Relaxed structures: AgBr

In AgBr, every Br atom was replaced by Cl or I. Each began in the structure of AgBr, and the atoms and the lattice relaxed within its symmetry.

AgBr (Fm-3m), relaxed in PBE (VASP):
{"group": "Fm-3m", "cell": {"a": 5.838}, "sites": [["Ag", "4a", 0, 0, 0], ["Br", "4b", 0, 0, 0.5]]}

AgCl (Fm-3m), relaxed in PBE (VASP):
{"group": "Fm-3m", "cell": {"a": 5.606}, "sites": [["Ag", "4a", 0, 0, 0], ["Cl", "4b", 0, 0, 0.5]]}

AgI (Fm-3m), relaxed in PBE (VASP):
{"group": "Fm-3m", "cell": {"a": 6.156}, "sites": [["Ag", "4a", 0, 0, 0], ["I", "4b", 0, 0, 0.5]]}

AgCl (Fm-3m), held on the lattice of AgBr, relaxed in PBE (VASP):
{"group": "Fm-3m", "cell": {"a": 5.838}, "sites": [["Ag", "4a", 0, 0, 0], ["Cl", "4b", 0, 0, 0.5]]}

AgCl (Fm-3m), held on the lattice of AgBr, relaxed in r2SCAN (GPAW):
{"group": "Fm-3m", "cell": {"a": 5.792}, "sites": [["Ag", "4a", 0, 0, 0], ["Cl", "4b", 0, 0, 0.5]]}
